Relaxed structures: SrAuBi2

The outermost plane of Sr on both faces of a (100) film of SrAuBi2 was replaced by Ca, Ba or Eu. The film has 12 atoms in its cell. They relaxed, at the in-plane lattice that an earlier step gave it.

A (100) film of SrAuBi2, about 7 Å thick (on the ordered crystal's own axes), relaxed in PBEsol:
12
Lattice="4.7381 0 0 0 9.8933 0 0 0 17.7386" pbc="T T F"
Bi 0 1.346 6.247
Sr 0 7.723 6.252
Bi 2.369 5.199 6.578
Au 2.369 9.858 6.978
Au 0 0.141 8.869
Sr 2.369 2.53 8.869
Bi 0 5.185 8.869
Bi 2.369 7.628 8.869
Au 2.369 9.858 10.761
Bi 2.369 5.199 11.16
Bi 0 1.346 11.491
Sr 0 7.723 11.486

A (100) film of SrAuBi2, about 7 Å thick (on the ordered crystal's own axes), with Ca for the outermost Sr, relaxed in PBEsol:
12
Lattice="4.7381 0 0 0 9.8933 0 0 0 18.244" pbc="T T F"
Bi 0 1.254 6.487
Ca 0 7.742 6.683
Bi 2.369 5.375 6.835
Au 2.369 9.808 7.13
Au 0 0.052 9.122
Sr 2.369 2.48 9.122
Bi 0 5.175 9.122
Bi 2.369 7.673 9.122
Au 2.369 9.808 11.114
Bi 2.369 5.375 11.409
Ca 0 7.742 11.561
Bi 0 1.254 11.757

A (100) film of SrAuBi2, about 7 Å thick (on the ordered crystal's own axes), with Ba for the outermost Sr, relaxed in PBEsol:
12
Lattice="4.7381 0 0 0 9.8933 0 0 0 18.244" pbc="T T F"
Ba 0 7.706 6.33
Bi 0 1.44 6.518
Bi 2.369 5.051 6.831
Au 2.369 9.883 7.297
Au 0 0.224 9.122
Sr 2.369 2.539 9.122
Bi 0 5.209 9.122
Bi 2.369 7.606 9.122
Au 2.369 9.883 10.947
Bi 2.369 5.051 11.413
Bi 0 1.44 11.726
Ba 0 7.706 11.914

A (100) film of SrAuBi2, about 7 Å thick (on the ordered crystal's own axes), with Eu for the outermost Sr, spin-polarized, relaxed in PBEsol:
12
Lattice="4.7381 0 0 0 9.8933 0 0 0 18.244" pbc="T T F"
Bi 0 1.287 6.474
Bi 2.369 5.318 6.844
Eu 0 7.704 6.755
Au 2.369 9.832 7.128
Au 0 0.165 9.122
Sr 2.369 2.489 9.122
Bi 0 5.118 9.122
Bi 2.369 7.683 9.122
Au 2.369 9.832 11.116
Bi 2.369 5.318 11.4
Eu 0 7.704 11.489
Bi 0 1.287 11.77
